Relaxed structures: VPt3S3Se5

In VPt3S3Se5, every V atom was replaced by Ti, Nb or Ta. Each began in the structure of VPt3S3Se5, and the atoms and the lattice relaxed within its symmetry.

VPt3S3Se5 (P3m1), spin-polarized, relaxed in r2SCAN+D3(BJ):
{"group": "P3m1", "cell": {"a": 3.599, "c": 21.541}, "sites": [["Pt", "1a", 0, 0, 0.0069], ["Pt", "1a", 0, 0, 0.4967], ["Pt", "1a", 0, 0, 0.7427], ["S", "1b", "1/3", "2/3", 0.0635], ["S", "1c", "2/3", "1/3", 0.4402], ["S", "1c", "2/3", "1/3", 0.6861], ["Se", "1b", "1/3", "2/3", 0.3183], ["Se", "1b", "1/3", "2/3", 0.5593], ["Se", "1b", "1/3", "2/3", 0.8055], ["Se", "1c", "2/3", "1/3", 0.1849], ["Se", "1c", "2/3", "1/3", 0.9441], ["V", "1a", 0, 0, 0.2516]]}

TiPt3S3Se5 (P3m1), relaxed in r2SCAN+D3(BJ):
{"group": "P3m1", "cell": {"a": 3.612, "c": 21.919}, "sites": [["Pt", "1a", 0, 0, 0.0006], ["Pt", "1a", 0, 0, 0.5031], ["Pt", "1a", 0, 0, 0.7428], ["S", "1b", "1/3", "2/3", 0.0561], ["S", "1c", "2/3", "1/3", 0.4476], ["S", "1c", "2/3", "1/3", 0.6874], ["Se", "1b", "1/3", "2/3", 0.3195], ["Se", "1b", "1/3", "2/3", 0.5641], ["Se", "1b", "1/3", "2/3", 0.8041], ["Se", "1c", "2/3", "1/3", 0.1836], ["Se", "1c", "2/3", "1/3", 0.9395], ["Ti", "1a", 0, 0, 0.2517]]}

TiPt3S3Se5 (P3m1), relaxed in HSE06+D3(BJ):
{"group": "P3m1", "cell": {"a": 3.588, "c": 20.406}, "sites": [["Pt", "1a", 0, 0, 0.5076], ["Pt", "1a", 0, 0, 0.7433], ["Pt", "1a", 0, 0, 0.9958], ["S", "1b", "1/3", "2/3", 0.0546], ["S", "1c", "2/3", "1/3", 0.4488], ["S", "1c", "2/3", "1/3", 0.6849], ["Se", "1b", "1/3", "2/3", 0.3235], ["Se", "1b", "1/3", "2/3", 0.5717], ["Se", "1b", "1/3", "2/3", 0.808], ["Se", "1c", "2/3", "1/3", 0.1789], ["Se", "1c", "2/3", "1/3", 0.9314], ["Ti", "1a", 0, 0, 0.2514]]}

NbPt3S3Se5 (P3m1), relaxed in HSE06+D3(BJ):
{"group": "P3m1", "cell": {"a": 3.567, "c": 20.667}, "sites": [["Nb", "1a", 0, 0, 0.2515], ["Pt", "1a", 0, 0, 0.5073], ["Pt", "1a", 0, 0, 0.7431], ["Pt", "1a", 0, 0, 0.9961], ["S", "1b", "1/3", "2/3", 0.0545], ["S", "1c", "2/3", "1/3", 0.4489], ["S", "1c", "2/3", "1/3", 0.6849], ["Se", "1b", "1/3", "2/3", 0.3283], ["Se", "1b", "1/3", "2/3", 0.5714], ["Se", "1b", "1/3", "2/3", 0.8076], ["Se", "1c", "2/3", "1/3", 0.1746], ["Se", "1c", "2/3", "1/3", 0.9318]]}

TaPt3S3Se5 (P3m1), relaxed in r2SCAN+D3(BJ):
{"group": "P3m1", "cell": {"a": 3.596, "c": 22.285}, "sites": [["Pt", "1a", 0, 0, 0.5051], ["Pt", "1a", 0, 0, 0.7427], ["Pt", "1a", 0, 0, 0.9985], ["S", "1b", "1/3", "2/3", 0.0534], ["S", "1c", "2/3", "1/3", 0.4502], ["S", "1c", "2/3", "1/3", 0.6879], ["Se", "1b", "1/3", "2/3", 0.3228], ["Se", "1b", "1/3", "2/3", 0.5655], ["Se", "1b", "1/3", "2/3", 0.8035], ["Se", "1c", "2/3", "1/3", 0.1807], ["Se", "1c", "2/3", "1/3", 0.9379], ["Ta", "1a", 0, 0, 0.2518]]}

TaPt3S3Se5 (P3m1), relaxed in HSE06+D3(BJ):
{"group": "P3m1", "cell": {"a": 3.568, "c": 20.738}, "sites": [["Pt", "1a", 0, 0, 0.5084], ["Pt", "1a", 0, 0, 0.7431], ["Pt", "1a", 0, 0, 0.995], ["S", "1b", "1/3", "2/3", 0.0532], ["S", "1c", "2/3", "1/3", 0.4502], ["S", "1c", "2/3", "1/3", 0.6851], ["Se", "1b", "1/3", "2/3", 0.3278], ["Se", "1b", "1/3", "2/3", 0.5722], ["Se", "1b", "1/3", "2/3", 0.8074], ["Se", "1c", "2/3", "1/3", 0.1751], ["Se", "1c", "2/3", "1/3", 0.931], ["Ta", "1a", 0, 0, 0.2515]]}
